LiCoSbO4 (Imma)

The starting structure is Materials Project mp-773085.

Method
VASP relaxed the atoms and the lattice in PBE+U, with PBE PAW potentials (Li_sv, O, Co, Sb), a 520 eV cutoff, Gaussian smearing of 0.05 eV, U = 3.32 eV on Co d and 5×5×5 k-points along the computed cell's own vectors. r2SCAN was run once at that geometry, with no U, from the same starting spins. The spins are collinear and spin–orbit coupling is left out, so no moment has an orbital part. An atom's moment is the part within a sphere round it, so the atoms' moments needn't add up to the cell's. In a test, such moments on V to Ni lay typically 0.2 to 0.4 μB from measured ordered moments. In a test, a search of spin orders like the one below ended with antiparallel spins for three in four known antiferromagnets, and with parallel ones for seven in eight ferromagnets.

Computing times, on virtual CPUs of a shared Intel Xeon server
Method | k-points | Work | Runs | Total CPU time
PBE+U (VASP) | 5×5×5 | 1 cell of 14 atoms, relaxed | 7 | 3.3 h
r2SCAN (VASP) | 5×5×5 | 1 cell of 14 atoms, fixed geometry | 1 | 29 min
A total includes any relaxation, mostly from another method's geometry, and further runs for band edges, spin states, other properties or references, whose cells and meshes can differ.

The PBE+U formation energy is against the pure elements, each relaxed by the same method but with no U on Co. It includes the fitted corrections of Wang et al. (2021) that the Materials Project uses: −0.687 eV for each O and −1.638 eV for each Co. In a test on known compounds, such values lay typically 0.05 eV per atom from measured enthalpies, and over 0.18 in one case of ten. It doesn't show whether the crystal is stable against other compounds.

Structure
The crystal is orthorhombic (Imma). Its 14-atom cell in extended XYZ format, in Å:
14
Lattice="-3.0137 3.0976 4.4148 3.0137 -3.0976 4.4148 3.0137 3.0976 -4.4148" pbc="T T T"
Li 3.014 1.549 -1.291
Li 0 1.549 5.706
O 1.37 1.549 0.007
O 1.644 -1.549 4.422
O 1.37 4.646 -0.007
O 1.644 1.549 4.408
O 0 2.981 1.974
O 0 0.117 1.974
O 3.014 0.117 2.441
O 3.014 2.981 2.441
Co 1.507 1.549 2.207
Co -1.507 1.549 2.207
Sb 0 3.098 0
Sb 0 0 0

Spin moments in μB, in the same order of atoms:
PBE+U: 0.00 0.00 0.04 −0.04 −0.04 0.04 0.00 0.00 0.00 0.00 2.71 −2.71 0.00 0.00
r2SCAN: 0.00 0.00 0.04 −0.04 −0.04 0.04 0.00 0.00 0.00 0.00 2.67 −2.67 0.00 0.00

Results
Property | Method and value
Net spin moment of the 14-atom cell | PBE+U gives 0.00 μB, r2SCAN gives 0.00 μB
Formation energy | PBE+U gives −1.904 eV/atom
Volume | PBE+U gives 11.78 Å³ per atom

In PBE+U the state given has antiparallel spins that cancel, and a gap at the computed k-points. Its spins started with sizes of 4 μB on Co. The crystal was first relaxed from a start with parallel spins, and two other patterns of signs were then tried at that geometry. The lower lay 5 meV per atom of Co below the first state, so it was relaxed in its turn and is the one given. The first had parallel spins, with a net moment of 6.00 μB for this cell. So small a difference leaves the true order open. The relaxation kept the symmetry of the atoms and their starting spins. Any distortions of under 0.02 Å were then averaged out.